Relaxed structures from a DFT study of interstitial W in As2Se3 (C2/m)

They can include metastable forms and reference structures, such as a clean host or a free molecule. Learned potentials proposed many of the starting structures, and made any amorphous part.

A periodic cell (As20Se30W, charge +3, net moment 1 μB), relaxed in r2SCAN+rVV10:
51
Lattice="-0.8078 0 9.4708 6.8407 -9.333 0.0162 6.8407 9.333 0.0162" pbc="T T T"
Se 4.962 -5.605 0.235
Se 4.956 -1.86 0.235
Se 5.041 1.827 0.242
Se 11.882 0.042 0.26
Se 5.117 5.6 0.251
As 9.65 -3.731 0.904
As 2.688 1.875 1.344
As 2.624 -1.88 1.374
As 9.523 -0.01 1.358
As 9.471 3.749 1.391
Se 6.876 -3.735 2.622
Se 7.132 -7.396 2.731
Se 7.133 -0.073 2.733
Se 7.147 3.686 2.81
Se 7.141 7.51 2.813
Se 3.481 -3.733 3.182
Se 10.613 -1.761 3.168
Se 3.779 3.628 3.158
Se 3.493 0.048 3.25
Se 10.336 1.815 3.267
W 9.32 -3.735 3.455
As 1.258 0.022 4.157
As 8.103 1.844 4.176
As 8.124 5.599 4.186
As 7.421 -5.5 4.261
As 7.419 -1.971 4.263
As 4.757 1.803 5.348
As 4.651 -5.595 5.406
As 4.651 -1.873 5.406
As 11.606 0.065 5.367
As 5.295 5.598 5.588
Se 9.749 -3.73 5.988
Se 2.384 -1.851 6.307
Se 9.393 -0.086 6.279
Se 2.544 1.953 6.264
Se 9.225 3.714 6.322
Se 5.657 -7.405 6.799
Se 5.606 -3.733 6.796
Se 5.654 -0.061 6.797
Se 5.858 3.588 6.939
Se 5.858 7.605 6.945
As 10.354 -1.708 8.118
As 3.23 -0.04 8.145
As 3.51 3.574 8.1
As 3.262 -3.735 8.172
As 10.074 1.902 8.161
Se 7.88 -5.595 9.175
Se 7.874 -1.872 9.176
Se 0.918 0.065 9.299
Se 7.76 1.8 9.313
Se 7.742 5.596 9.368

A periodic cell (As40Se60W, charge +5, net moment 1 μB), relaxed in r2SCAN+rVV10:
101
Lattice="-13.6814 0 -0.0324 -6.0329 9.333 -9.487 -6.0329 -9.333 -9.487" pbc="T T T"
Se -13.978 -0.011 -18.71
As -16.309 0 -17.69
W -24.257 0 -17.231
Se -18.755 0.003 -16.269
Se -12.029 1.775 -16.277
Se -12.032 -1.755 -16.221
Se -15.51 -1.84 -15.798
Se -15.51 1.841 -15.797
Se -22.385 0.009 -15.638
As -10.953 -3.707 -15.056
As -10.937 3.705 -15.062
As -17.75 -1.833 -14.898
As -17.756 1.846 -14.903
As -10.356 -0.001 -13.821
As -14.067 -3.67 -13.643
As -14.075 0.004 -13.632
As -14.103 3.685 -13.644
As -20.771 -1.855 -13.458
As -20.773 1.853 -13.458
Se -16.308 -3.698 -12.676
Se -16.31 0.006 -12.673
Se -16.334 3.705 -12.663
Se -9.541 5.522 -12.661
Se -9.516 -5.522 -12.648
Se -9.436 -1.913 -12.618
Se -9.439 1.914 -12.624
Se -13.131 -5.572 -12.3
Se -13.144 5.567 -12.282
Se -19.897 -3.727 -12.15
Se -13.092 -1.839 -12.218
Se -13.094 1.859 -12.237
Se -19.859 0.001 -12.069
Se -19.919 3.732 -12.143
As -15.484 -5.454 -10.947
As -15.496 5.453 -10.935
As -8.811 -7.473 -10.826
As -15.497 -1.797 -10.829
As -15.5 1.805 -10.829
As -8.829 7.455 -10.835
As -8.721 -3.813 -10.583
As -8.724 3.797 -10.565
As -8.683 -0.001 -10.521
Se -17.885 -5.579 -9.925
Se -17.895 5.573 -9.887
Se -11.139 -7.459 -9.793
Se -17.88 -1.825 -9.846
Se -17.876 1.837 -9.842
Se -11.154 7.446 -9.783
Se -11.082 -3.743 -9.736
Se -11.066 0.004 -9.713
Se -11.091 3.736 -9.717
Se -14.672 -7.471 -9.263
Se -14.666 -3.7 -9.214
Se -14.655 0.006 -9.167
Se -14.657 3.715 -9.218
Se -14.68 7.472 -9.237
Se -7.875 -5.628 -9.137
Se -7.882 5.632 -9.142
Se -7.863 -1.862 -9.027
Se -7.86 1.875 -9.029
As -16.87 -7.158 -8.388
As -16.871 7.156 -8.363
As -17.014 -3.611 -8.275
As -17.008 3.618 -8.263
As -17.021 0.005 -8.195
As -10.28 -5.643 -8.124
As -10.269 -1.88 -8.078
As -10.27 1.883 -8.062
As -10.287 5.649 -8.121
Se -5.821 3.703 -6.851
Se -12.674 -5.611 -6.8
Se -5.834 -3.71 -6.834
Se -12.67 5.611 -6.787
Se -12.665 -1.869 -6.734
Se -5.791 0.001 -6.739
Se -12.657 1.879 -6.73
Se -16.318 -5.718 -6.481
Se -16.324 5.718 -6.459
Se -16.254 -1.921 -6.366
Se -16.246 1.912 -6.356
Se -9.46 -3.757 -6.273
Se -9.447 -0.006 -6.262
Se -9.445 3.75 -6.26
As -11.706 -3.749 -5.368
As -4.82 -1.899 -5.397
As -4.817 1.898 -5.401
As -11.696 3.757 -5.356
As -11.681 -0.001 -5.325
As -8.13 -1.914 -4.215
As -8.144 1.911 -4.236
As -14.962 -3.772 -4.085
As -14.985 -0.004 -4.142
As -14.941 3.762 -4.083
Se -10.336 -1.896 -3.241
Se -3.543 0.004 -3.184
Se -10.332 1.899 -3.236
Se -13.994 -1.883 -2.768
Se -13.974 1.877 -2.772
Se -7.235 -0.005 -2.73
As -9.532 -0.003 -1.517
Se -12.16 -0.012 -0.632

A periodic cell (As20Se30W, charge +5, net moment 1 μB), relaxed in r2SCAN+rVV10:
51
Lattice="-0.8078 0 9.4708 6.8407 -9.333 0.0162 6.8407 9.333 0.0162" pbc="T T T"
Se 5.111 -5.546 0.213
Se 5.02 -1.828 0.231
Se 11.94 -0.125 0.226
Se 5.023 1.84 0.198
Se 4.999 5.504 0.233
As 2.651 -1.776 1.247
As 9.481 -3.896 1.267
As 9.836 -0.411 1.313
As 2.674 1.83 1.34
As 9.852 4.08 1.313
W 8.87 1.836 2.124
Se 7.149 -7.507 2.573
Se 7.109 7.422 2.732
Se 7.104 -3.759 2.769
Se 7.051 0.094 2.815
Se 7.047 3.593 2.805
Se 3.447 -0.029 3.139
Se 3.444 3.697 3.128
Se 3.53 -3.759 3.171
Se 10.377 -1.911 3.174
Se 10.811 1.831 3.347
As 8.045 -5.683 4.047
As 1.202 0.002 4.026
As 8.128 5.668 4.125
As 8.155 -2.022 4.16
As 7.704 1.841 4.419
As 4.954 -1.858 5.441
As 4.729 1.837 5.396
As 4.953 5.539 5.435
As 4.893 -5.631 5.507
As 11.735 -0.034 5.532
Se 9.478 -3.745 6.138
Se 2.651 -1.912 6.15
Se 9.46 0.016 6.297
Se 2.498 1.832 6.291
Se 9.467 3.661 6.303
Se 5.76 0.024 6.821
Se 5.751 3.661 6.818
Se 5.71 -7.498 6.945
Se 5.797 -3.696 6.93
Se 5.79 7.363 6.94
As 3.414 -3.64 8.093
As 10.234 -2.015 8.11
As 3.315 0.028 8.133
As 10.028 1.835 8.12
As 3.306 3.627 8.14
Se 7.627 1.843 9.117
Se 7.794 -5.64 9.183
Se 0.963 -0.04 9.163
Se 7.818 -1.812 9.266
Se 7.833 5.486 9.267

A periodic cell (As20Se30W, charge +5, net moment 1 μB), relaxed in r2SCAN+rVV10 with forces of up to 0.13 eV/Å left:
51
Lattice="-0.8078 0 9.4708 6.8407 -9.333 0.0162 6.8407 9.333 0.0162" pbc="T T T"
Se 4.797 -1.861 0.144
Se 5.04 -5.545 0.205
Se 5.015 1.805 0.215
Se 11.95 0.036 0.343
Se 5.102 5.528 0.333
As 2.374 -1.866 1.328
As 2.635 1.774 1.27
As 9.496 3.821 1.28
As 9.678 -3.88 1.485
W 6.731 -1.839 1.467
As 9.693 0.104 1.485
Se 7.035 7.452 2.623
Se 7.198 -7.452 2.801
Se 7.226 3.687 2.798
Se 7.019 -3.645 2.919
Se 6.995 -0.073 2.966
Se 3.43 -3.661 3.144
Se 3.416 -0.073 3.131
Se 3.701 3.657 3.142
Se 10.577 1.914 3.219
Se 10.506 -1.879 3.27
As 1.207 -0.054 4.063
As 8.057 5.634 4.077
As 8.434 -5.88 4.312
As 8.446 2.125 4.321
As 8.527 -1.893 4.577
As 4.846 -5.55 5.317
As 4.667 -1.864 5.285
As 11.668 0.119 5.321
As 4.854 1.832 5.325
As 4.886 5.527 5.371
Se 2.489 1.869 6.123
Se 9.465 -3.741 6.217
Se 9.451 -0.01 6.244
Se 9.336 3.727 6.165
Se 2.467 -1.873 6.276
Se 5.778 -7.378 6.683
Se 5.659 -3.698 6.729
Se 5.652 -0.019 6.732
Se 5.78 3.641 6.727
Se 5.7 7.458 6.903
As 3.242 -3.825 8.015
As 3.216 0.077 8.012
As 10.458 -1.871 8.186
As 10.224 1.908 8.289
As 3.372 3.681 8.283
Se 0.896 0.029 9.143
Se 7.754 5.537 9.17
Se 7.892 -5.581 9.268
Se 7.918 1.84 9.274
Se 7.708 -1.844 9.419

A periodic cell (As20Se30W, charge +6), relaxed in HSE06:
51
Lattice="-0.8078 0 9.4708 6.8407 -9.333 0.0162 6.8407 9.333 0.0162" pbc="T T T"
Se 11.804 -0.098 0.149
Se 5.072 -5.776 0.283
Se 4.933 1.956 0.329
Se 4.939 5.68 0.289
Se 5.013 -1.79 0.436
As 2.814 -2.283 1.225
As 9.416 0.014 1.259
As 2.699 2.242 1.326
As 9.538 3.525 1.291
As 9.476 -3.524 1.365
W 1.482 -0.051 1.888
Se 7.058 3.693 2.459
Se 7.069 0.05 2.556
Se 6.784 -7.835 2.671
Se 7.111 -3.618 2.881
Se 6.906 7.483 2.889
Se 3.376 -3.706 3.092
Se 10.269 -1.834 3.125
Se 3.47 3.716 3.107
Se 10.181 1.908 3.208
Se 3.446 -0.049 3.374
As 7.894 1.91 3.932
As 7.932 5.505 3.876
As 8.038 -1.692 4.044
As 8.229 -5.246 4.323
As 1.773 -0.041 5.099
As 11.636 -0.035 5.346
As 4.856 5.556 5.323
As 4.922 -5.668 5.386
As 5.001 -1.893 5.573
As 4.945 1.832 5.59
Se 9.333 -3.788 6.006
Se 2.689 -1.95 6.326
Se 9.403 0.035 6.254
Se 2.631 1.893 6.293
Se 9.522 3.776 6.323
Se 5.805 -7.543 6.716
Se 5.667 7.389 6.706
Se 5.903 -3.819 6.773
Se 5.721 3.775 6.859
Se 5.725 -0.024 7.108
As 10.057 -1.742 8.104
As 10.205 1.766 8.102
As 3.43 -4.1 8.173
As 3.337 3.88 8.327
As 3.386 -0.054 8.354
Se 0.724 -0.05 9.008
Se 7.857 1.843 9.122
Se 7.942 5.521 9.088
Se 7.777 -5.604 9.238
Se 7.754 -1.821 9.219

A periodic cell (As20Se30W, charge +5, net moment 1 μB), relaxed in HSE06:
51
Lattice="-0.8078 0 9.4708 6.8407 -9.333 0.0162 6.8407 9.333 0.0162" pbc="T T T"
Se 5.038 -1.871 0.196
Se 5.04 -5.498 0.27
Se 5.036 1.758 0.278
Se 11.81 -0.04 0.393
Se 4.965 5.637 0.383
As 9.601 -4.098 1.211
As 9.605 0.356 1.209
As 2.67 -1.871 1.262
As 2.675 1.673 1.281
As 9.517 3.916 1.294
W 8.29 -1.871 1.838
Se 7.025 -7.547 2.487
Se 7.031 3.805 2.483
Se 7.074 7.462 2.568
Se 6.825 -3.659 2.737
Se 6.827 -0.078 2.73
Se 10.135 1.766 3.09
Se 3.29 3.823 3.075
Se 3.358 -3.799 3.204
Se 3.357 0.059 3.199
Se 10.199 -1.872 3.36
As 7.84 -5.631 3.828
As 7.845 1.888 3.825
As 1.081 -0.003 3.937
As 7.923 5.594 3.954
As 8.577 -1.872 5.128
As 4.857 -1.869 5.33
As 4.903 -5.604 5.401
As 4.909 1.867 5.406
As 4.968 5.608 5.541
As 11.807 -0.017 5.555
Se 2.63 -1.867 6.24
Se 9.484 -3.791 6.289
Se 9.483 0.05 6.288
Se 2.663 1.934 6.271
Se 9.5 3.661 6.287
Se 5.796 -3.726 6.73
Se 5.799 -0.014 6.731
Se 5.842 -7.457 6.814
Se 5.846 3.718 6.819
Se 5.776 7.462 7.004
As 3.372 -3.64 8.085
As 3.373 -0.105 8.085
As 10.232 2.163 8.181
As 3.388 3.426 8.171
As 10.21 -1.871 8.347
Se 7.631 -1.874 8.915
Se 7.871 -5.675 9.108
Se 1.032 -0.07 9.145
Se 7.871 1.936 9.112
Se 7.872 5.657 9.16

A periodic cell (As20Se30W, charge +4), relaxed in HSE06:
51
Lattice="-0.8078 0 9.4708 6.8407 -9.333 0.0162 6.8407 9.333 0.0162" pbc="T T T"
Se 5.078 -1.872 0.168
Se 5.051 -5.499 0.284
Se 5.048 1.759 0.295
Se 11.784 -0.055 0.409
Se 4.94 5.652 0.398
As 9.582 -4.052 1.231
As 9.586 0.31 1.23
As 2.684 -1.872 1.258
As 2.679 1.692 1.285
As 9.517 3.897 1.299
W 8.229 -1.87 1.813
Se 7.015 -7.556 2.458
Se 7.02 3.814 2.456
Se 7.093 7.463 2.556
Se 6.779 -3.617 2.767
Se 6.777 -0.121 2.762
Se 10.089 1.761 3.107
Se 3.241 3.828 3.092
Se 3.338 -3.812 3.227
Se 3.334 0.073 3.221
Se 10.121 -1.873 3.357
As 7.782 -5.628 3.796
As 7.788 1.883 3.793
As 1.057 0.008 3.93
As 7.902 5.585 3.945
As 8.582 -1.872 5.177
As 4.909 -5.631 5.412
As 4.887 -1.868 5.355
As 4.915 1.895 5.417
As 11.829 -0.018 5.512
As 4.991 5.609 5.498
Se 2.657 -1.866 6.229
Se 9.51 -3.799 6.303
Se 9.508 0.058 6.3
Se 2.673 1.953 6.292
Se 9.51 3.643 6.306
Se 5.805 -3.755 6.735
Se 5.81 0.016 6.735
Se 5.857 -7.479 6.815
Se 5.863 3.739 6.818
Se 5.915 7.463 6.845
As 3.391 -3.65 8.087
As 3.391 -0.097 8.084
As 10.238 2.143 8.206
As 3.395 3.446 8.196
As 10.206 -1.871 8.342
Se 7.72 -1.873 8.872
Se 7.879 -5.658 9.115
Se 7.877 1.92 9.12
Se 1.04 -0.076 9.156
Se 7.879 5.661 9.173

A periodic cell (As20Se30W, charge +3, net moment 1 μB), relaxed in HSE06:
51
Lattice="-0.8078 0 9.4708 6.8407 -9.333 0.0162 6.8407 9.333 0.0162" pbc="T T T"
W 7.194 -3.54 0.116
Se 5.164 -5.395 0.245
Se 5.063 -2.03 0.185
Se 5.108 1.755 0.285
Se 4.656 5.591 0.348
Se 11.775 0.004 0.357
As 2.412 -1.876 1.288
As 9.504 0.224 1.355
As 2.863 1.566 1.367
As 9.678 3.931 1.442
As 9.287 -3.988 1.555
Se 6.749 -3.639 2.616
Se 6.985 0.152 2.574
Se 7.215 3.762 2.685
Se 7.18 7.381 2.714
Se 7.236 -7.533 2.94
Se 10.002 -1.994 3.012
Se 3.552 -0.047 3.114
Se 3.5 -3.761 3.222
Se 10.274 1.764 3.174
Se 3.737 3.632 3.461
As 7.783 -1.798 3.835
As 8.004 1.866 4.038
As 1.361 -0.069 4.134
As 8.152 5.551 4.177
As 8.35 -5.94 4.427
As 4.768 2.181 5.142
As 4.909 -5.694 5.489
As 11.781 -0.075 5.512
As 4.804 5.757 5.454
As 4.947 -1.839 5.559
Se 2.531 1.834 6.047
Se 2.674 -1.914 6.153
Se 9.495 3.614 6.202
Se 9.359 -3.639 6.349
Se 9.507 0.026 6.333
Se 5.677 3.886 6.692
Se 5.887 -7.555 6.775
Se 5.825 -3.772 6.932
Se 5.835 -0.033 6.921
Se 5.757 7.474 6.974
As 3.231 -3.743 8.061
As 10.112 1.74 8.113
As 3.094 4.007 8.076
As 3.799 -0.037 8.228
As 10.076 -1.814 8.277
Se 7.598 -5.647 9.016
Se 7.585 -1.564 8.997
Se 7.914 1.945 9.144
Se 7.803 5.569 9.225
Se 0.966 -0.023 9.33

A periodic cell (As20Se30W, charge +1, net moment 1 μB), relaxed in HSE06:
51
Lattice="-0.8078 0 9.4708 6.8407 -9.333 0.0162 6.8407 9.333 0.0162" pbc="T T T"
Se 5.035 -1.814 0.048
Se 5.068 -5.476 0.148
Se 4.964 1.792 0.303
Se 5.107 5.469 0.312
Se 11.8 0.069 0.47
As 9.63 3.826 0.962
As 9.438 -0.033 1.218
As 2.586 1.854 1.154
As 2.696 -1.65 1.314
As 9.695 -3.805 1.468
Se 7.257 -3.827 2.629
Se 6.911 -0.321 2.591
Se 7.069 -7.373 2.781
Se 7.208 7.517 2.819
Se 4.184 -3.409 2.994
Se 7.086 3.442 2.951
Se 3.438 0.045 3.116
Se 3.533 3.752 3.139
Se 10.312 -1.855 3.194
Se 10.01 1.671 3.395
W 9.515 4.199 3.512
As 8.051 -1.98 3.993
As 8.18 -5.632 4.116
As 1.221 0.125 4.065
As 7.682 1.445 4.083
As 7.908 5.865 4.553
As 4.712 -2.053 5.044
As 4.547 -5.768 5.116
As 4.939 1.918 5.481
As 5.018 5.619 5.452
As 11.911 -0.055 5.646
Se 2.479 -1.957 5.998
Se 2.648 1.947 6.068
Se 9.227 3.687 6.108
Se 5.627 -3.867 6.342
Se 9.545 -3.673 6.406
Se 9.621 -0.077 6.387
Se 5.816 3.772 6.834
Se 5.904 7.375 6.904
Se 5.765 0.203 6.994
Se 5.914 -7.777 7.217
As 3.337 -3.67 7.914
As 3.597 0.105 8.115
As 10.15 -1.93 8.161
As 10.495 1.691 8.204
As 3.346 3.828 8.162
Se 7.884 -1.853 9.114
Se 7.888 5.58 9.054
Se 7.872 -5.553 9.196
Se 0.88 -0.032 9.3
Se 7.817 1.981 9.325

A periodic cell (As20Se30W), relaxed in HSE06:
51
Lattice="-0.8078 0 9.4708 6.8407 -9.333 0.0162 6.8407 9.333 0.0162" pbc="T T T"
Se 5.039 -1.849 0.073
Se 5.045 -5.493 0.171
Se 4.984 1.806 0.344
Se 5.102 5.495 0.317
Se 11.766 0.059 0.475
As 9.621 3.837 1.008
As 9.391 -0.027 1.199
As 2.631 1.843 1.151
As 2.778 -1.665 1.253
As 9.702 -3.812 1.463
Se 6.875 -0.387 2.545
Se 7.253 -3.875 2.659
Se 7.068 -7.377 2.793
Se 7.179 7.52 2.827
Se 7.024 3.454 2.917
Se 4.146 -3.395 3.027
Se 3.43 0.025 3.11
Se 3.548 3.73 3.146
Se 10.279 -1.858 3.191
Se 9.953 1.661 3.371
W 9.472 4.218 3.509
As 8.016 -1.988 3.987
As 1.199 0.101 4.04
As 7.62 1.444 3.993
As 8.201 -5.661 4.14
As 7.905 5.867 4.541
As 4.497 -5.78 5.062
As 4.71 -2.048 5.085
As 5.083 5.65 5.415
As 4.998 1.91 5.535
As 11.909 0.008 5.669
Se 2.492 -1.962 6.028
Se 2.7 1.927 6.109
Se 9.194 3.657 6.118
Se 5.599 -3.917 6.304
Se 9.568 -3.68 6.393
Se 9.618 -0.058 6.382
Se 5.851 3.818 6.809
Se 5.909 7.415 6.895
Se 5.901 0.324 7.139
Se 5.916 -7.742 7.263
As 3.281 -3.728 7.828
As 3.349 3.857 8.127
As 10.151 -1.912 8.152
As 3.688 0.111 8.153
As 10.487 1.722 8.242
Se 7.886 5.569 9.041
Se 7.88 -1.891 9.105
Se 7.897 -5.553 9.175
Se 0.945 -0.033 9.263
Se 7.789 1.997 9.323

A periodic cell (As20Se30W, charge -1, net moment 1 μB), relaxed in HSE06:
51
Lattice="-0.8078 0 9.4708 6.8407 -9.333 0.0162 6.8407 9.333 0.0162" pbc="T T T"
Se 5.345 5.604 0.052
Se 11.993 0.001 0.216
Se 5.154 1.869 0.197
Se 5.061 -5.598 0.258
Se 5.061 -1.874 0.259
As 9.918 -3.726 1.099
As 9.671 -0.06 1.244
As 2.839 1.927 1.212
As 2.764 -1.838 1.384
As 9.607 3.702 1.403
Se 7.119 -3.737 2.536
Se 7.225 3.643 2.719
Se 7.225 7.552 2.716
Se 7.252 -7.434 2.798
Se 7.259 -0.03 2.794
Se 3.458 -3.734 3.275
Se 10.496 -1.958 3.305
Se 3.573 -0.02 3.309
Se 10.416 1.884 3.321
Se 3.648 3.804 3.307
As 8.029 5.599 4.042
As 1.345 0.051 4.122
As 8.191 1.815 4.143
As 7.165 -5.397 4.293
As 7.169 -2.07 4.288
W 9.071 -3.734 4.455
As 4.802 5.585 4.46
As 4.811 1.819 5.337
As 4.508 -5.571 5.376
As 4.513 -1.893 5.373
As 11.662 0.054 5.356
Se 9.469 0.001 6.29
Se 2.62 1.865 6.286
Se 2.333 -1.853 6.487
Se 9.168 3.719 6.503
Se 5.733 3.653 6.644
Se 5.673 -7.332 6.709
Se 5.673 -0.132 6.71
Se 5.749 7.563 6.66
Se 5.513 -3.734 6.765
Se 8.972 -3.733 6.753
As 10.557 -1.801 8.03
As 3.692 3.671 8.007
As 3.355 -0.054 8.085
As 10.191 1.914 8.104
As 3.319 -3.735 8.232
Se 7.992 -5.584 9.302
Se 7.985 -1.888 9.313
Se 1.079 0.068 9.317
Se 7.918 1.794 9.337
Se 7.838 5.599 9.425

A periodic cell (As20Se30W, charge +2, net moment 2 μB), relaxed in HSE06:
51
Lattice="-0.8078 0 9.4708 6.8407 -9.333 0.0162 6.8407 9.333 0.0162" pbc="T T T"
Se 5.212 -5.338 0.21
W 7.177 -3.489 0.183
Se 5.068 -1.906 0.262
Se 11.755 -0.023 0.361
Se 5.048 1.825 0.364
Se 4.609 5.516 0.423
As 9.4 0.076 1.138
As 2.375 -1.884 1.217
As 2.77 1.605 1.368
As 9.74 4.039 1.371
As 9.199 -3.976 1.647
Se 6.714 -3.515 2.695
Se 7.021 0.268 2.718
Se 7.148 7.387 2.709
Se 7.222 3.723 2.808
Se 9.965 -1.985 2.936
Se 7.185 -7.503 2.953
Se 3.483 -0.011 3.102
Se 3.486 -3.721 3.196
Se 10.431 1.762 3.387
Se 3.732 3.623 3.478
As 7.782 -1.718 3.904
As 1.31 -0.07 4.127
As 8.1 1.91 4.187
As 8.134 5.578 4.166
As 8.359 -5.937 4.454
As 4.652 -6.059 4.999
As 4.753 2.118 5.133
As 11.773 -0.262 5.463
As 4.84 5.67 5.481
As 5.126 -1.71 5.674
Se 2.819 -1.827 6.092
Se 2.506 1.83 6.055
Se 9.488 3.678 6.253
Se 9.392 -3.649 6.373
Se 9.519 -0.064 6.353
Se 5.835 -7.661 6.509
Se 5.689 3.796 6.689
Se 5.79 -3.682 7.046
Se 5.854 0.156 7.039
Se 5.825 7.375 6.99
As 3.436 -3.73 7.925
As 10.123 1.684 8.037
As 3.022 3.956 8.13
As 10.189 -1.918 8.319
As 3.79 0.017 8.292
Se 7.541 -5.652 8.916
Se 7.731 -1.527 8.923
Se 7.939 1.949 9.028
Se 0.911 -0.007 9.299
Se 7.752 5.54 9.289

A periodic cell (As20Se30W, charge +6), relaxed in DD-RSH-CAM:
51
Lattice="-0.8078 0 9.4708 6.8407 -9.333 0.0162 6.8407 9.333 0.0162" pbc="T T T"
Se 11.805 -0.088 0.173
Se 5.066 -5.767 0.276
Se 4.959 1.943 0.334
Se 4.95 5.675 0.284
Se 5.02 -1.811 0.433
As 2.8 -2.273 1.228
As 9.415 0.013 1.267
As 2.712 2.233 1.322
As 9.519 3.538 1.29
As 9.463 -3.539 1.365
W 1.48 -0.037 1.906
Se 7.055 3.687 2.466
Se 7.065 0.034 2.565
Se 6.812 -7.783 2.701
Se 7.109 -3.638 2.862
Se 6.896 7.495 2.88
Se 3.37 -3.707 3.094
Se 10.274 -1.839 3.143
Se 3.482 3.711 3.105
Se 10.188 1.906 3.21
Se 3.453 -0.05 3.382
As 7.898 1.896 3.949
As 7.921 5.509 3.891
As 8.039 -1.715 4.062
As 8.233 -5.262 4.316
As 1.748 -0.045 5.1
As 11.624 -0.03 5.322
As 4.853 5.564 5.315
As 4.924 -5.676 5.37
As 5.003 -1.902 5.56
As 4.948 1.846 5.573
Se 9.338 -3.779 6.028
Se 9.392 0.027 6.242
Se 2.685 -1.949 6.316
Se 2.63 1.885 6.292
Se 9.524 3.775 6.309
Se 5.79 -7.549 6.727
Se 5.66 7.401 6.708
Se 5.898 -3.822 6.783
Se 5.739 3.779 6.86
Se 5.72 -0.021 7.096
As 10.067 -1.749 8.113
As 10.19 1.772 8.097
As 3.436 -4.073 8.165
As 3.399 -0.048 8.342
As 3.357 3.874 8.303
Se 0.738 -0.044 9.002
Se 7.84 1.841 9.12
Se 7.93 5.516 9.094
Se 7.787 -5.591 9.238
Se 7.751 -1.824 9.213

A periodic cell (As20Se30W, charge +5, net moment 1 μB), relaxed in DD-RSH-CAM:
51
Lattice="-0.8078 0 9.4708 6.8407 -9.333 0.0162 6.8407 9.333 0.0162" pbc="T T T"
Se 5.044 -1.871 0.197
Se 5.047 -5.5 0.269
Se 5.044 1.759 0.278
Se 11.816 -0.036 0.384
Se 4.972 5.632 0.374
As 9.6 -4.09 1.213
As 9.604 0.348 1.211
As 2.668 -1.871 1.265
As 2.668 1.686 1.282
As 9.51 3.904 1.295
W 8.282 -1.871 1.842
Se 7.023 -7.549 2.49
Se 7.03 3.807 2.486
Se 7.074 7.462 2.573
Se 6.816 -3.666 2.736
Se 6.818 -0.071 2.728
Se 10.136 1.771 3.098
Se 3.29 3.818 3.083
Se 3.361 -3.796 3.212
Se 3.36 0.056 3.207
Se 10.199 -1.872 3.358
As 7.834 -5.632 3.841
As 7.839 1.889 3.839
As 1.081 -0.005 3.952
As 7.923 5.595 3.969
As 8.565 -1.872 5.121
As 4.851 -1.869 5.319
As 4.908 -5.599 5.393
As 4.915 1.863 5.398
As 11.811 -0.011 5.545
As 4.972 5.603 5.531
Se 2.622 -1.867 6.234
Se 9.478 -3.798 6.292
Se 9.478 0.057 6.291
Se 2.666 1.933 6.264
Se 9.503 3.662 6.28
Se 5.797 -3.723 6.731
Se 5.801 -0.017 6.732
Se 5.844 -7.46 6.819
Se 5.848 3.72 6.825
Se 5.78 7.462 6.995
As 3.376 -3.648 8.081
As 3.376 -0.097 8.081
As 10.247 2.147 8.182
As 3.403 3.443 8.172
As 10.212 -1.871 8.328
Se 7.628 -1.875 8.913
Se 7.869 -5.677 9.11
Se 1.026 -0.066 9.144
Se 7.87 1.938 9.113
Se 7.865 5.654 9.159

A periodic cell (As20Se30W, charge +4), relaxed in DD-RSH-CAM:
51
Lattice="-0.8078 0 9.4708 6.8407 -9.333 0.0162 6.8407 9.333 0.0162" pbc="T T T"
Se 5.082 -1.873 0.169
Se 5.059 -5.495 0.283
Se 5.055 1.756 0.295
Se 11.796 -0.05 0.399
Se 4.952 5.646 0.39
As 9.581 -4.047 1.229
As 9.586 0.304 1.228
As 2.688 -1.871 1.265
As 2.67 1.7 1.284
As 9.51 3.89 1.296
W 8.237 -1.872 1.82
Se 7.014 -7.557 2.466
Se 7.023 3.814 2.465
Se 7.091 7.462 2.567
Se 6.785 -0.107 2.748
Se 6.78 -3.629 2.755
Se 10.083 1.756 3.107
Se 3.237 3.833 3.092
Se 3.351 -3.805 3.234
Se 3.348 0.067 3.228
Se 10.117 -1.873 3.362
As 7.775 -5.63 3.817
As 7.782 1.887 3.818
As 1.066 0.005 3.949
As 7.91 5.587 3.967
As 8.547 -1.873 5.163
As 4.871 -1.869 5.337
As 4.904 -5.612 5.411
As 4.913 1.88 5.417
As 11.829 -0.018 5.511
As 4.992 5.609 5.498
Se 2.638 -1.865 6.224
Se 9.501 -3.802 6.305
Se 9.499 0.06 6.304
Se 2.666 1.951 6.282
Se 9.501 3.644 6.298
Se 5.818 -3.74 6.735
Se 5.821 0.001 6.737
Se 5.857 -7.48 6.819
Se 5.865 3.74 6.824
Se 5.915 7.463 6.85
As 3.393 -3.657 8.072
As 3.393 -0.089 8.072
As 10.26 2.128 8.205
As 3.416 3.462 8.196
As 10.209 -1.873 8.315
Se 7.703 -1.874 8.864
Se 7.875 -5.665 9.122
Se 1.036 -0.074 9.149
Se 7.875 1.927 9.128
Se 7.875 5.66 9.166

A periodic cell (As20Se30W, charge +3, net moment 1 μB), relaxed in DD-RSH-CAM:
51
Lattice="-0.8078 0 9.4708 6.8407 -9.333 0.0162 6.8407 9.333 0.0162" pbc="T T T"
W 7.191 -3.535 0.1
Se 5.051 -2.014 0.191
Se 5.134 -5.436 0.251
Se 11.801 0.017 0.325
Se 5.087 1.815 0.271
Se 4.73 5.597 0.301
As 2.455 -1.907 1.328
As 9.511 0.176 1.35
As 2.824 1.598 1.392
As 9.609 3.877 1.418
As 9.329 -3.991 1.504
Se 6.81 -3.684 2.624
Se 7.012 0.122 2.575
Se 7.199 3.763 2.693
Se 7.181 7.387 2.714
Se 7.235 -7.525 2.943
Se 10.052 -1.975 3.016
Se 3.553 -0.049 3.125
Se 3.497 -3.745 3.225
Se 10.281 1.785 3.155
Se 3.744 3.643 3.475
As 7.836 -1.812 3.856
As 8.012 1.86 4.042
As 1.343 -0.073 4.14
As 8.154 5.556 4.192
As 8.352 -5.92 4.434
As 4.735 2.127 5.157
As 4.799 5.709 5.427
As 4.894 -5.668 5.478
As 11.765 -0.056 5.487
As 4.931 -1.82 5.562
Se 2.499 1.821 6.075
Se 2.648 -1.884 6.19
Se 9.474 3.643 6.201
Se 9.373 -3.646 6.33
Se 9.502 0.044 6.308
Se 5.649 3.839 6.724
Se 5.867 -7.53 6.78
Se 5.823 -3.761 6.921
Se 5.812 -0.01 6.931
Se 5.726 7.484 6.963
As 3.205 -3.748 8.069
As 10.164 1.772 8.148
As 3.182 3.941 8.101
As 10.092 -1.823 8.187
As 3.721 -0.02 8.232
Se 7.576 -1.555 8.965
Se 7.601 -5.658 9.07
Se 7.917 1.959 9.171
Se 7.774 5.584 9.222
Se 1.008 -0.02 9.328
